Relaxed structures: LaCuOSe

Films of LaCuOSe with (100) faces were cut to different thicknesses. Each has the bulk's composition, and bare surfaces. The in-plane lattice was held at the bulk's, and all atoms relaxed.

The (100) surface of LaCuOSe (P4/nmm), 4.0 Å film, relaxed in r2SCAN (VASP):
8
Lattice="4.0546 0 0 0 8.8147 0 0 0 15.0083" pbc="T T F"
Se 0 3.322 6.002
O 2.027 8.266 6.668
Cu 2.027 4.352 6.82
La 0 7.355 7.292
La 2.027 1.459 7.716
Cu 0 4.463 8.188
O 0 0.549 8.341
Se 2.027 5.493 9.006

The (100) surface of LaCuOSe (P4/nmm), 6.0 Å film, relaxed in r2SCAN (VASP):
12
Lattice="4.0546 0 0 0 8.8147 0 0 0 17.0166" pbc="T T F"
Se 0 3.14 6.316
O 2.027 8.66 6.492
La 0 7.682 6.593
Cu 2.027 4.208 7.009
O 0 0.113 8.508
La 2.027 1.329 8.508
Cu 0 4.025 8.508
Se 2.027 6.109 8.508
Cu 2.027 4.208 10.007
La 0 7.682 10.424
O 2.027 8.66 10.525
Se 0 3.14 10.701

The (100) surface of LaCuOSe (P4/nmm), 8.0 Å film, relaxed in r2SCAN (VASP):
16
Lattice="4.0546 0 0 0 8.8147 0 0 0 19.025" pbc="T T F"
Se 0 3.113 6.413
O 2.027 8.434 6.44
La 0 7.414 6.658
Cu 2.027 4.151 7.054
La 2.027 1.16 8.292
O 0 8.761 8.465
Cu 0 4.345 8.58
Se 2.027 6.01 8.605
Se 0 2.804 10.42
Cu 2.027 4.47 10.445
O 2.027 0.053 10.56
La 0 7.655 10.733
Cu 0 4.664 11.971
La 2.027 1.4 12.367
O 0 0.381 12.585
Se 2.027 5.702 12.612
